Relaxed structures: Mo2CrRuN4

One point defect at a time was put into Mo2CrRuN4: Cr-on-Mo antisite (site 2 of 2); Ru vacancy. The perfect cell has 32 atoms. Its lattice was held, and the atoms relaxed.

A neutral Cr-on-Mo antisite (site 2 of 2) in Mo2CrRuN4 (P3m1), 32-atom cell, relaxed in r2SCAN:
{"group": "P3m1", "cell": {"a": 5.611, "c": 11.101}, "sites": [["Cr", "1a", 0, 0, 0.0075], ["Cr", "1a", 0, 0, 0.2453], ["Cr", "3d", 0.0045, 0.5022, 0.2499], ["Mo", "1a", 0, 0, 0.7525], ["Mo", "3d", 0.5003, 0.0006, 0.7512], ["Mo", "3d", 0.5051, 0.0103, 0.0083], ["N", "1b", "1/3", "2/3", 0.6335], ["N", "1b", "1/3", "2/3", 0.8771], ["N", "1c", "2/3", "1/3", 0.1444], ["N", "1c", "2/3", "1/3", 0.3733], ["N", "3d", 0.1648, 0.3295, 0.1325], ["N", "3d", 0.1658, 0.3316, 0.358], ["N", "3d", 0.3293, 0.1646, 0.8761], ["N", "3d", 0.3329, 0.1664, 0.634], ["Ru", "1a", 0, 0, 0.483], ["Ru", "3d", 0.0004, 0.5002, 0.4845]]}

A neutral Cr-on-Mo antisite (site 2 of 2) in Mo2CrRuN4 (P3m1), 32-atom cell, relaxed in PBEsol:
{"group": "P3m1", "cell": {"a": 5.574, "c": 11.038}, "sites": [["Cr", "1a", 0, 0, 0.0094], ["Cr", "1a", 0, 0, 0.2473], ["Cr", "3d", 0.0018, 0.5009, 0.2498], ["Mo", "1a", 0, 0, 0.7531], ["Mo", "3d", 0.5005, 0.001, 0.7508], ["Mo", "3d", 0.5012, 0.0023, 0.0078], ["N", "1b", "1/3", "2/3", 0.6316], ["N", "1b", "1/3", "2/3", 0.8757], ["N", "1c", "2/3", "1/3", 0.1394], ["N", "1c", "2/3", "1/3", 0.3652], ["N", "3d", 0.1638, 0.3276, 0.1331], ["N", "3d", 0.1663, 0.3326, 0.3591], ["N", "3d", 0.3298, 0.1649, 0.8773], ["N", "3d", 0.3324, 0.1662, 0.6324], ["Ru", "1a", 0, 0, 0.4873], ["Ru", "3d", 0.0002, 0.5001, 0.4868]]}

A neutral Ru vacancy in Mo2CrRuN4 (P3m1), 32-atom cell, relaxed in r2SCAN:
{"group": "P3m1", "cell": {"a": 5.611, "c": 11.101}, "sites": [["Cr", "1a", 0, 0, 0.2618], ["Cr", "3d", 0.0099, 0.505, 0.253], ["Mo", "1a", 0, 0, 0.0087], ["Mo", "1a", 0, 0, 0.7393], ["Mo", "3d", 0.5012, 0.0024, 0.7476], ["Mo", "3d", 0.5022, 0.0045, 0.0078], ["N", "1b", "1/3", "2/3", 0.631], ["N", "1b", "1/3", "2/3", 0.8727], ["N", "1c", "2/3", "1/3", 0.1448], ["N", "1c", "2/3", "1/3", 0.3763], ["N", "3d", 0.167, 0.3339, 0.139], ["N", "3d", 0.1692, 0.3383, 0.3621], ["N", "3d", 0.3323, 0.1661, 0.8701], ["N", "3d", 0.3385, 0.1693, 0.6276], ["Ru", "3d", 0.5005, 0.0011, 0.4858]]}

A neutral Ru vacancy in Mo2CrRuN4 (P3m1), 32-atom cell, relaxed in PBEsol:
{"group": "P3m1", "cell": {"a": 5.574, "c": 11.038}, "sites": [["Cr", "1a", 0, 0, 0.2632], ["Cr", "3d", 0.0081, 0.504, 0.2532], ["Mo", "1a", 0, 0, 0.0091], ["Mo", "1a", 0, 0, 0.7395], ["Mo", "3d", 0.5008, 0.0017, 0.0075], ["Mo", "3d", 0.5013, 0.0026, 0.7474], ["N", "1b", "1/3", "2/3", 0.6293], ["N", "1b", "1/3", "2/3", 0.8725], ["N", "1c", "2/3", "1/3", 0.1411], ["N", "1c", "2/3", "1/3", 0.3693], ["N", "3d", 0.1671, 0.3342, 0.1393], ["N", "3d", 0.1685, 0.337, 0.3649], ["N", "3d", 0.3323, 0.1661, 0.8714], ["N", "3d", 0.338, 0.169, 0.6264], ["Ru", "3d", 0.5019, 0.0037, 0.4865]]}
